Computed properties of Be2CuGaTe4 (I-42m)

The starting structure is a calculated one, made by putting other elements into a structure from the Materials Project or the Crystallography Open Database and relaxing it with the learned potential PET-OMat.

Structure relaxed by HSE06 in the program VASP. Relaxed separately: r2SCAN (VASP) and the machine-learned potential SevenNet-l3i5.

Computing times, on virtual CPUs of a shared AMD EPYC server
Method | k-points | One run
HSE06 (VASP) | 2×2×2 | not given
r2SCAN (VASP) | 6×6×6 | not given
MS2 (GPAW) | 6×6×6 | 3.4 min on 2 CPUs
TASK (GPAW) | 6×6×6 | 3.8 min on 2 CPUs
DD-r2SCANH (VASP) | 4×4×4 | not given
SevenNet-l3i5 | n/a | under 1 s on 1 CPU
One run is the wall time to compute the 8-atom cell from scratch, at fixed geometry with those k-points, plus any analysis of its bands, orbitals and charges, which differs between methods. One run of DD-r2SCANH (VASP) leaves out the run for its permittivity. Semilocal runs correct the energies, forces and stresses of HSE06 (VASP) for a coarse k-mesh, and a single run's time leaves them out.

Spin-orbit coupling is left out of the properties listed below, though the crystal holds Te. The HSE06 k-mesh is coarse, which can put its gap about 0.1 eV off.

The crystal is tetragonal (I-42m). Its primitive cell in POSCAR format:
Be2CuGaTe4
1.0
-2.9139 2.9139 5.8519
2.9139 -2.9139 5.8519
2.9139 2.9139 -5.8519
Be Cu Ga Te
2 1 1 4
Direct
0.25 0.75 0.5
0.75 0.25 0.5
0 0 0
0.5 0.5 0
0.8884 0.3802 0
0.6198 0.6198 0.5082
0.3802 0.8884 0
0.1116 0.1116 0.4918

Be has 4 Te at 2.47 Å; Ga has 4 Te at 2.62 Å; Cu has 4 Te at 2.56 Å.

Band gap (eV): HSE06 gives 1.65, r2SCAN gives 1.09
Formation energy (eV/atom): HSE06 gives −0.444, r2SCAN gives −0.390, SevenNet-l3i5 gives −0.307
Volume per atom (Å³): HSE06 gives 24.84, r2SCAN gives 24.95, SevenNet-l3i5 gives 25.67
Bulk modulus (GPa): HSE06 gives 56, r2SCAN gives 57, SevenNet-l3i5 gives 46
Harmonic-mean electron mass (m_e): r2SCAN gives 0.344
Harmonic-mean hole mass (m_e): r2SCAN gives 0.27

In HSE06 the gap is indirect; the valence edge is mainly Te p; the conduction edge is mainly Te p and Ga s.

At 0 K, PBEsol in the program VASP finds no imaginary vibration at the zone centre.